Relaxed structures: Ta3W2Mo

In Ta3W2Mo, every Mo atom was replaced by Ti or Ru. Each began in the structure of Ta3W2Mo, and the atoms and the lattice relaxed within its symmetry.

Ta3W2Mo (P3m1), relaxed in LDA (Quantum ESPRESSO):
{"group": "P3m1", "cell": {"a": 4.509, "c": 5.479}, "sites": [["Mo", "1a", 0, 0, 0.998], ["Ta", "1a", 0, 0, 0.5039], ["Ta", "1b", "1/3", "2/3", 0.1618], ["Ta", "1c", "2/3", "1/3", 0.3347], ["W", "1b", "1/3", "2/3", 0.6674], ["W", "1c", "2/3", "1/3", 0.8342]]}

Ta3W2Mo (P3m1), relaxed in MS2 (GPAW):
{"group": "P3m1", "cell": {"a": 4.54, "c": 5.52}, "sites": [["Mo", "1a", 0, 0, 0.9977], ["Ta", "1a", 0, 0, 0.5042], ["Ta", "1b", "1/3", "2/3", 0.1614], ["Ta", "1c", "2/3", "1/3", 0.3352], ["W", "1b", "1/3", "2/3", 0.6673], ["W", "1c", "2/3", "1/3", 0.8342]]}

Ta3W2Mo (P3m1), relaxed in MS0 (VASP):
{"group": "P3m1", "cell": {"a": 4.535, "c": 5.522}, "sites": [["Mo", "1a", 0, 0, 0.9976], ["Ta", "1a", 0, 0, 0.5041], ["Ta", "1b", "1/3", "2/3", 0.1616], ["Ta", "1c", "2/3", "1/3", 0.3351], ["W", "1b", "1/3", "2/3", 0.6674], ["W", "1c", "2/3", "1/3", 0.8342]]}

Ta3W2Ti (P3m1), relaxed in PBEsol (our DFT code):
{"group": "P3m1", "cell": {"a": 4.551, "c": 5.553}, "sites": [["Ta", "1a", 0, 0, 0.5035], ["Ta", "1b", "1/3", "2/3", 0.1711], ["Ta", "1c", "2/3", "1/3", 0.3266], ["Ti", "1a", 0, 0, 0.9967], ["W", "1b", "1/3", "2/3", 0.6756], ["W", "1c", "2/3", "1/3", 0.8265]]}

Ta3W2Ti (P3m1), relaxed in LDA (Quantum ESPRESSO):
{"group": "P3m1", "cell": {"a": 4.516, "c": 5.499}, "sites": [["Ta", "1a", 0, 0, 0.5035], ["Ta", "1b", "1/3", "2/3", 0.1702], ["Ta", "1c", "2/3", "1/3", 0.3271], ["Ti", "1a", 0, 0, 0.9964], ["W", "1b", "1/3", "2/3", 0.6753], ["W", "1c", "2/3", "1/3", 0.8274]]}

Ta3W2Ti (P3m1), relaxed in MS0 (VASP):
{"group": "P3m1", "cell": {"a": 4.548, "c": 5.554}, "sites": [["Ta", "1a", 0, 0, 0.5027], ["Ta", "1b", "1/3", "2/3", 0.1733], ["Ta", "1c", "2/3", "1/3", 0.3265], ["Ti", "1a", 0, 0, 0.9955], ["W", "1b", "1/3", "2/3", 0.6765], ["W", "1c", "2/3", "1/3", 0.8255]]}

Ta3W2Ru (P3m1), relaxed in PBEsol (our DFT code):
{"group": "P3m1", "cell": {"a": 4.52, "c": 5.474}, "sites": [["Ru", "1a", 0, 0, 0.9997], ["Ta", "1a", 0, 0, 0.5025], ["Ta", "1b", "1/3", "2/3", 0.1624], ["Ta", "1c", "2/3", "1/3", 0.3355], ["W", "1b", "1/3", "2/3", 0.6671], ["W", "1c", "2/3", "1/3", 0.8327]]}

Ta3W2Ru (P3m1), relaxed in LDA (Quantum ESPRESSO):
{"group": "P3m1", "cell": {"a": 4.487, "c": 5.436}, "sites": [["Ru", "1a", 0, 0, 0.9998], ["Ta", "1a", 0, 0, 0.5022], ["Ta", "1b", "1/3", "2/3", 0.1627], ["Ta", "1c", "2/3", "1/3", 0.335], ["W", "1b", "1/3", "2/3", 0.6675], ["W", "1c", "2/3", "1/3", 0.8329]]}

Ta3W2Ru (P3m1), relaxed in MS2 (GPAW):
{"group": "P3m1", "cell": {"a": 4.517, "c": 5.473}, "sites": [["Ru", "1a", 0, 0, 0.9991], ["Ta", "1a", 0, 0, 0.5025], ["Ta", "1b", "1/3", "2/3", 0.1626], ["Ta", "1c", "2/3", "1/3", 0.3354], ["W", "1b", "1/3", "2/3", 0.6676], ["W", "1c", "2/3", "1/3", 0.8328]]}

Ta3W2Ru (P3m1), relaxed in MS0 (VASP):
{"group": "P3m1", "cell": {"a": 4.515, "c": 5.471}, "sites": [["Ru", "1a", 0, 0, 0.9993], ["Ta", "1a", 0, 0, 0.5022], ["Ta", "1b", "1/3", "2/3", 0.163], ["Ta", "1c", "2/3", "1/3", 0.3352], ["W", "1b", "1/3", "2/3", 0.6678], ["W", "1c", "2/3", "1/3", 0.8325]]}
